Cs2NaNbSe4 (I-42m)

Cs2NaNbSe4 was derived from K2NaNbSe4 (I-42m) by replacing K by Cs.

Method
Structure relaxed by PBEsol in our DFT code. Relaxed separately: the hybrid HSE06 (our DFT code), the machine-learned potential SevenNet-0 and r2SCAN (GPAW).

Computing times, on virtual CPUs of a shared AMD EPYC server
Method | k-points | One run
PBEsol (our DFT code) | 5×5×5 | 43 s on 1 CPU
r2SCAN (GPAW) | 5×5×5 | not given
MS1 (VASP) | 5×5×5 | not given
HISS (our DFT code) | 3×3×3 | 75 s on 2 CPUs
HSE06 (our DFT code) | 3×3×3 | 47 s on 2 CPUs
HSE06 (VASP) | 3×3×3 | not given
SevenNet-0 | n/a | under 1 s on 1 CPU
One run is the wall time to compute the 8-atom cell from scratch, at fixed geometry with those k-points, plus any analysis of its bands, orbitals and charges, which differs between methods. Semilocal runs correct the energies, forces and stresses of HISS (our DFT code), HSE06 (our DFT code) and HSE06 (VASP) for a coarse k-mesh, and a single run's time leaves them out.

The HSE06 k-mesh is coarse, which can put its gap about 0.05 eV off.

Structure
data_Cs2NaNbSe4
_symmetry_space_group_name_H-M 'I-42m'
_symmetry_Int_Tables_number 121
_cell_length_a 8.581
_cell_length_b 8.581
_cell_length_c 7.344
_cell_angle_alpha 90
_cell_angle_beta 90
_cell_angle_gamma 90
loop_
_atom_site_label
_atom_site_fract_x
_atom_site_fract_y
_atom_site_fract_z
Na1 0 0 0
Cs1 0 0.5 0
Se1 0.3403 0.3403 0.1944
Nb1 0 0 0.5

Properties
Band gap (eV): PBEsol gives 1.73, HSE06 gives 2.65, r2SCAN gives 2.11
Formation energy (eV/atom): PBEsol gives −1.042, HSE06 gives −1.197, SevenNet-0 gives −1.088, r2SCAN gives −1.295
Volume per atom (Å³): PBEsol gives 33.79, HSE06 gives 36.16, SevenNet-0 gives 36.41, r2SCAN gives 35.57
Mean static permittivity: PBEsol gives 8.4
Bulk modulus (GPa): PBEsol gives 16, SevenNet-0 gives 15
Harmonic-mean electron mass (m_e): PBEsol gives 0.764, HSE06 gives 0.785
Harmonic-mean hole mass (m_e): PBEsol gives 1.12, HSE06 gives 1.33
Long-wavelength refractive index: PBEsol gives 2.17
Shear modulus (GPa): PBEsol gives 5, SevenNet-0 gives 5
Highest TO phonon at Γ (cm⁻¹): PBEsol gives 310, SevenNet-0 gives 299, r2SCAN gives 311

In PBEsol the gap is direct; the valence edge is mainly Se p; the conduction edge is mainly Nb d.

Stability
At 0 K, PBEsol finds no imaginary vibration at the zone centre.